Computed properties of CsRb2InCl6 (R3)

This crystal was modelled from CsK2InCl6 (R3) by replacing K by Rb.

Our DFT code relaxed the cell in HSE06, with our DFT code's soft PAW datasets, plane waves to 420 eV, Gaussian smearing of 0.02 eV. A copy was also relaxed with r2SCAN (our DFT code) and the machine-learned potential PET-OMat-S.

Computing times, on virtual CPUs of a shared AMD EPYC server
Method | k-points | One run
HSE06 (our DFT code) | 4×4×4 | 54 s on 4 CPUs
r2SCAN (our DFT code) | 4×4×4 | 72 s on 1 CPU
B3PW91 (VASP) | 2×2×2 | not given
PET-OMat-S | n/a | under 1 s on 1 CPU
One run is the wall time to compute the 10-atom cell from scratch, at fixed geometry with those k-points, plus any analysis of its bands, orbitals and charges, which differs between methods. Semilocal runs correct the energies, forces and stresses of B3PW91 (VASP) for a coarse k-mesh, and a single run's time leaves them out.

The crystal is trigonal (R3). Its primitive cell in fractional coordinates:
a, b, c = 8.163, 8.163, 8.163 Å; α, β, γ = 58.41°, 58.41°, 58.41°
Cl 0.2715 0.5944 0.7993
Cl 0.5944 0.7993 0.2715
Cl 0.7993 0.2715 0.5944
Cl 0.3865 0.168 0.6755
Cl 0.168 0.6755 0.3865
Cl 0.6755 0.3865 0.168
Rb 0.7829 0.7829 0.7829
Rb 0.2742 0.2742 0.2742
In 0.4864 0.4864 0.4864
Cs 0.9955 0.9955 0.9955

Cs has 6 Cl at 3.33 to 3.51 Å; Rb has 6 Cl at 3.25 to 3.49 Å; In has 6 Cl at 2.53 to 2.55 Å.

At 0 K, HSE06 finds no imaginary vibration at the zone centre, though PET-OMat-S finds a vibration that is very soft or unstable.

Property | HSE06 | r2SCAN | PET-OMat-S
Band gap (eV) | 5.20 | 4.44 | n/a
Formation energy (eV/atom) | −1.788 | −1.936 | −1.826
Volume per atom (Å³) | 37.07 | 36.38 | 37.82
Bulk modulus (GPa) | n/a | n/a | 13
Harmonic-mean electron mass (m_e) | n/a | 0.737 | n/a

In HSE06 the gap is indirect. r2SCAN+rVV10+SOC in our DFT code has no result, as it relaxes the crystal to another structure.